Relaxed structures: Mg4AuTl

In Mg4AuTl, every Tl atom was replaced by In or Sn. Each began in the structure of Mg4AuTl, and the atoms and the lattice relaxed within its symmetry.

Mg4AuTl (I422), relaxed in SCAN (VASP):
{"group": "I422", "cell": {"a": 6.589, "c": 5.951}, "sites": [["Au", "2a", 0, 0, 0], ["Mg", "8j", 0.1753, 0.3247, 0.25], ["Tl", "2b", 0, 0, 0.5]]}

Mg4AuIn (I422), relaxed in PBEsol (our DFT code):
{"group": "I422", "cell": {"a": 6.808, "c": 5.572}, "sites": [["Au", "2a", 0, 0, 0], ["In", "2b", 0, 0, 0.5], ["Mg", "8j", 0.1617, 0.3383, 0.25]]}

Mg4AuIn (I422), relaxed in SCAN (VASP):
{"group": "I422", "cell": {"a": 6.69, "c": 5.675}, "sites": [["Au", "2a", 0, 0, 0], ["In", "2b", 0, 0, 0.5], ["Mg", "8j", 0.1688, 0.3312, 0.25]]}

Mg4AuIn (I422), relaxed in HSE06 (our DFT code):
{"group": "I422", "cell": {"a": 6.812, "c": 5.704}, "sites": [["Au", "2a", 0, 0, 0], ["In", "2b", 0, 0, 0.5], ["Mg", "8j", 0.1664, 0.3336, 0.25]]}

Mg4AuSn (I422), relaxed in PBEsol (our DFT code):
{"group": "I422", "cell": {"a": 6.771, "c": 5.712}, "sites": [["Au", "2a", 0, 0, 0], ["Mg", "8j", 0.1622, 0.3378, 0.25], ["Sn", "2b", 0, 0, 0.5]]}

Mg4AuSn (I422), relaxed in SCAN (VASP):
{"group": "I422", "cell": {"a": 6.684, "c": 5.765}, "sites": [["Au", "2a", 0, 0, 0], ["Mg", "8j", 0.1684, 0.3316, 0.25], ["Sn", "2b", 0, 0, 0.5]]}

Mg4AuSn (I422), relaxed in HSE06 (our DFT code):
{"group": "I422", "cell": {"a": 6.894, "c": 5.598}, "sites": [["Au", "2a", 0, 0, 0], ["Mg", "8j", 0.1578, 0.3422, 0.25], ["Sn", "2b", 0, 0, 0.5]]}
